Crystal record: YPt2Pb (P63/mmc)

This crystal was modelled from YPt2Sn (P63/mmc) by replacing Sn by Pb.

Method
Structure relaxed by r2SCAN in the program VASP. Also run on that structure: the hybrid HSE06 (VASP). Relaxed separately: PBEsol (GPAW) and the machine-learned potential PET-OMat-S.

Computing times, on virtual CPUs of a shared Intel Xeon server
Method | k-points | One run
r2SCAN (VASP) | 10×10×5 | not given
PBEsol (GPAW) | 10×10×5 | 1.7 min on 6 CPUs
r2SCAN+rVV10 (VASP) | 10×10×5 | not given
rMS-RPBEl (VASP) | 10×10×5 | not given
HSE06 (VASP) | 8×8×4 | not given
PET-OMat-S | n/a | under 1 s on 1 CPU
One run is the wall time to compute the 8-atom cell from scratch, at fixed geometry with those k-points, plus any analysis of its bands, orbitals and charges, which differs between methods. HSE06 (VASP) takes its exact exchange from every second k-point along each axis.

HSE06 tends to make a metal's bands too wide and its moments too large, so a GGA is often nearer to measurement. The density of states is a broadened average over interpolated bands, and can be 20% or more from the value at the Fermi level itself.

Structure
The crystal is hexagonal (P63/mmc). Its primitive cell in extended XYZ format, in Å:
8
Lattice="4.0179 0 -2.3197 -4.0179 0 -2.3197 0 9.0479 0" pbc="T T T"
Y -1.339 2.262 -2.32
Y 1.339 6.786 -2.32
Pb 0 0 0
Pb 0 4.524 0
Pt -1.339 5.377 -2.32
Pt 1.339 3.671 -2.32
Pt 1.339 0.853 -2.32
Pt -1.339 8.194 -2.32

Properties
Formation energy (eV/atom): r2SCAN gives −0.877, PBEsol gives −0.783, PET-OMat-S gives −0.786
Volume per atom (Å³): r2SCAN gives 21.08, PBEsol gives 20.50, PET-OMat-S gives 21.53
Bulk modulus (GPa): PET-OMat-S gives 108
Density of states at E_F (states/eV per atom): r2SCAN gives 0.48, HSE06 gives 0.37, PBEsol gives 0.49

It has no band gap in r2SCAN. It has none in HSE06 either.

Stability
At 0 K, PET-OMat-S finds no imaginary vibration in a supercell of 32 atoms.